Relaxed structures: ZrCu2Zn

In ZrCu2Zn, every Zn atom was replaced by Sn or Hg. Each began in the structure of ZrCu2Zn, and the atoms and the lattice relaxed within its symmetry.

ZrCu2Zn (Fm-3m), relaxed in PBEsol+SOC (our DFT code):
{"group": "Fm-3m", "cell": {"a": 6.123}, "sites": [["Cu", "8c", 0.25, 0.25, 0.25], ["Zn", "4b", 0, 0, 0.5], ["Zr", "4a", 0, 0, 0]]}

ZrCu2Zn (Fm-3m), relaxed in mBEEF (VASP):
{"group": "Fm-3m", "cell": {"a": 6.162}, "sites": [["Cu", "8c", 0.25, 0.25, 0.25], ["Zn", "4b", 0, 0, 0.5], ["Zr", "4a", 0, 0, 0]]}

ZrCu2Zn (Fm-3m), relaxed in r2SCAN+SOC (our DFT code):
{"group": "Fm-3m", "cell": {"a": 6.16}, "sites": [["Cu", "8c", 0.25, 0.25, 0.25], ["Zn", "4b", 0, 0, 0.5], ["Zr", "4a", 0, 0, 0]]}

ZrCu2Zn (Fm-3m), relaxed in HSE12 (our DFT code):
{"group": "Fm-3m", "cell": {"a": 6.202}, "sites": [["Cu", "8c", 0.25, 0.25, 0.25], ["Zn", "4b", 0, 0, 0.5], ["Zr", "4a", 0, 0, 0]]}

ZrCu2Zn (Fm-3m), relaxed in vdW-DF-C09 (SIESTA):
{"group": "Fm-3m", "cell": {"a": 6.093}, "sites": [["Cu", "8c", 0.25, 0.25, 0.25], ["Zn", "4b", 0, 0, 0.5], ["Zr", "4a", 0, 0, 0]]}

ZrCu2Sn (Fm-3m), relaxed in PBEsol (VASP):
{"group": "Fm-3m", "cell": {"a": 6.369}, "sites": [["Cu", "8c", 0.25, 0.25, 0.25], ["Sn", "4b", 0, 0, 0.5], ["Zr", "4a", 0, 0, 0]]}

ZrCu2Sn (Fm-3m), relaxed in PBEsol+SOC (our DFT code):
{"group": "Fm-3m", "cell": {"a": 6.366}, "sites": [["Cu", "8c", 0.25, 0.25, 0.25], ["Sn", "4b", 0, 0, 0.5], ["Zr", "4a", 0, 0, 0]]}

ZrCu2Sn (Fm-3m), relaxed in mBEEF (VASP):
{"group": "Fm-3m", "cell": {"a": 6.386}, "sites": [["Cu", "8c", 0.25, 0.25, 0.25], ["Sn", "4b", 0, 0, 0.5], ["Zr", "4a", 0, 0, 0]]}

ZrCu2Sn (Fm-3m), relaxed in r2SCAN+SOC (our DFT code):
{"group": "Fm-3m", "cell": {"a": 6.406}, "sites": [["Cu", "8c", 0.25, 0.25, 0.25], ["Sn", "4b", 0, 0, 0.5], ["Zr", "4a", 0, 0, 0]]}

ZrCu2Sn (Fm-3m), relaxed in HSE06 (our DFT code):
{"group": "Fm-3m", "cell": {"a": 6.421}, "sites": [["Cu", "8c", 0.25, 0.25, 0.25], ["Sn", "4b", 0, 0, 0.5], ["Zr", "4a", 0, 0, 0]]}

ZrCu2Sn (Fm-3m), relaxed in HSE12 (our DFT code):
{"group": "Fm-3m", "cell": {"a": 6.412}, "sites": [["Cu", "8c", 0.25, 0.25, 0.25], ["Sn", "4b", 0, 0, 0.5], ["Zr", "4a", 0, 0, 0]]}

ZrCu2Sn (Fm-3m), relaxed in vdW-DF-C09 (SIESTA):
{"group": "Fm-3m", "cell": {"a": 6.38}, "sites": [["Cu", "8c", 0.25, 0.25, 0.25], ["Sn", "4b", 0, 0, 0.5], ["Zr", "4a", 0, 0, 0]]}

ZrCu2Hg (Fm-3m), relaxed in r2SCAN (our DFT code):
{"group": "Fm-3m", "cell": {"a": 6.345}, "sites": [["Cu", "8c", 0.25, 0.25, 0.25], ["Hg", "4b", 0, 0, 0.5], ["Zr", "4a", 0, 0, 0]]}

ZrCu2Hg (Fm-3m), relaxed in PBEsol (VASP):
{"group": "Fm-3m", "cell": {"a": 6.31}, "sites": [["Cu", "8c", 0.25, 0.25, 0.25], ["Hg", "4b", 0, 0, 0.5], ["Zr", "4a", 0, 0, 0]]}

ZrCu2Hg (Fm-3m), relaxed in PBEsol+SOC (our DFT code):
{"group": "Fm-3m", "cell": {"a": 6.292}, "sites": [["Cu", "8c", 0.25, 0.25, 0.25], ["Hg", "4b", 0, 0, 0.5], ["Zr", "4a", 0, 0, 0]]}

ZrCu2Hg (Fm-3m), relaxed in mBEEF (VASP):
{"group": "Fm-3m", "cell": {"a": 6.321}, "sites": [["Cu", "8c", 0.25, 0.25, 0.25], ["Hg", "4b", 0, 0, 0.5], ["Zr", "4a", 0, 0, 0]]}

ZrCu2Hg (Fm-3m), relaxed in r2SCAN+SOC (our DFT code):
{"group": "Fm-3m", "cell": {"a": 6.335}, "sites": [["Cu", "8c", 0.25, 0.25, 0.25], ["Hg", "4b", 0, 0, 0.5], ["Zr", "4a", 0, 0, 0]]}

ZrCu2Hg (Fm-3m), relaxed in HSE06 (our DFT code):
{"group": "Fm-3m", "cell": {"a": 6.368}, "sites": [["Cu", "8c", 0.25, 0.25, 0.25], ["Hg", "4b", 0, 0, 0.5], ["Zr", "4a", 0, 0, 0]]}

ZrCu2Hg (Fm-3m), relaxed in HSE12 (our DFT code):
{"group": "Fm-3m", "cell": {"a": 6.364}, "sites": [["Cu", "8c", 0.25, 0.25, 0.25], ["Hg", "4b", 0, 0, 0.5], ["Zr", "4a", 0, 0, 0]]}

ZrCu2Hg (Fm-3m), held on the lattice of ZrCu2Zn, relaxed in r2SCAN (our DFT code):
{"group": "Fm-3m", "cell": {"a": 6.161}, "sites": [["Cu", "8c", 0.25, 0.25, 0.25], ["Hg", "4b", 0, 0, 0.5], ["Zr", "4a", 0, 0, 0]]}

ZrCu2Hg (Fm-3m), held on the lattice of ZrCu2Zn, relaxed in PBEsol (VASP):
{"group": "Fm-3m", "cell": {"a": 6.128}, "sites": [["Cu", "8c", 0.25, 0.25, 0.25], ["Hg", "4b", 0, 0, 0.5], ["Zr", "4a", 0, 0, 0]]}

ZrCu2Hg (Fm-3m), held on the lattice of ZrCu2Zn, relaxed in PBEsol+SOC (our DFT code):
{"group": "Fm-3m", "cell": {"a": 6.123}, "sites": [["Cu", "8c", 0.25, 0.25, 0.25], ["Hg", "4b", 0, 0, 0.5], ["Zr", "4a", 0, 0, 0]]}

ZrCu2Hg (Fm-3m), held on the lattice of ZrCu2Zn, relaxed in mBEEF (VASP):
{"group": "Fm-3m", "cell": {"a": 6.162}, "sites": [["Cu", "8c", 0.25, 0.25, 0.25], ["Hg", "4b", 0, 0, 0.5], ["Zr", "4a", 0, 0, 0]]}

ZrCu2Hg (Fm-3m), held on the lattice of ZrCu2Zn, relaxed in r2SCAN+SOC (our DFT code):
{"group": "Fm-3m", "cell": {"a": 6.16}, "sites": [["Cu", "8c", 0.25, 0.25, 0.25], ["Hg", "4b", 0, 0, 0.5], ["Zr", "4a", 0, 0, 0]]}

ZrCu2Hg (Fm-3m), held on the lattice of ZrCu2Zn, relaxed in HSE06 (our DFT code):
{"group": "Fm-3m", "cell": {"a": 6.205}, "sites": [["Cu", "8c", 0.25, 0.25, 0.25], ["Hg", "4b", 0, 0, 0.5], ["Zr", "4a", 0, 0, 0]]}

ZrCu2Hg (Fm-3m), held on the lattice of ZrCu2Zn, relaxed in HSE12 (our DFT code):
{"group": "Fm-3m", "cell": {"a": 6.202}, "sites": [["Cu", "8c", 0.25, 0.25, 0.25], ["Hg", "4b", 0, 0, 0.5], ["Zr", "4a", 0, 0, 0]]}
